Relaxed structures: TiPtGe

In TiPtGe, a fraction x of the Pt atoms was replaced by Ir. Every composition used one cell of 12 atoms with 4 of these sites, and the atoms and the lattice relaxed.

Ti4IrPt3Ge4 (P-43m), relaxed in PBEsol (Quantum ESPRESSO):
{"group": "P-43m", "cell": {"a": 5.912}, "sites": [["Ge", "4e", 0.2525, 0.2525, 0.2525], ["Ir", "1b", 0.5, 0.5, 0.5], ["Pt", "3d", 0, 0, 0.5], ["Ti", "4e", 0.252, 0.252, 0.748]]}

Ti2IrPtGe2 (P-4m2), relaxed in r2SCAN (VASP):
{"group": "P-4m2", "cell": {"a": 4.201, "c": 5.943}, "sites": [["Ge", "2g", 0, 0.5, 0.7565], ["Ir", "1b", 0.5, 0.5, 0], ["Pt", "1d", 0, 0, 0.5], ["Ti", "2g", 0, 0.5, 0.2464]]}

Ti2IrPtGe2 (P-4m2), relaxed in PBEsol (Quantum ESPRESSO):
{"group": "P-4m2", "cell": {"a": 4.176, "c": 5.911}, "sites": [["Ge", "2g", 0, 0.5, 0.7555], ["Ir", "1b", 0.5, 0.5, 0], ["Pt", "1d", 0, 0, 0.5], ["Ti", "2g", 0, 0.5, 0.2465]]}

Ti2IrPtGe2 (P-4m2), relaxed in LDA (ABINIT):
{"group": "P-4m2", "cell": {"a": 4.147, "c": 5.866}, "sites": [["Ge", "2g", 0, 0.5, 0.7556], ["Ir", "1b", 0.5, 0.5, 0], ["Pt", "1d", 0, 0, 0.5], ["Ti", "2g", 0, 0.5, 0.2469]]}

Ti4Ir3PtGe4 (P-43m), relaxed in PBEsol (Quantum ESPRESSO):
{"group": "P-43m", "cell": {"a": 5.902}, "sites": [["Ge", "4e", 0.2534, 0.2534, 0.7466], ["Ir", "3c", 0, 0.5, 0.5], ["Pt", "1a", 0, 0, 0], ["Ti", "4e", 0.2514, 0.2514, 0.2514]]}

TiIrGe (F-43m), relaxed in PBEsol (Quantum ESPRESSO):
{"group": "F-43m", "cell": {"a": 5.894}, "sites": [["Ge", "4b", 0, 0, 0.5], ["Ir", "4d", 0.25, 0.25, 0.75], ["Ti", "4a", 0, 0, 0]]}

TiIrGe (F-43m), relaxed in LDA (ABINIT):
{"group": "F-43m", "cell": {"a": 5.851}, "sites": [["Ge", "4b", 0, 0, 0.5], ["Ir", "4d", 0.25, 0.25, 0.75], ["Ti", "4a", 0, 0, 0]]}
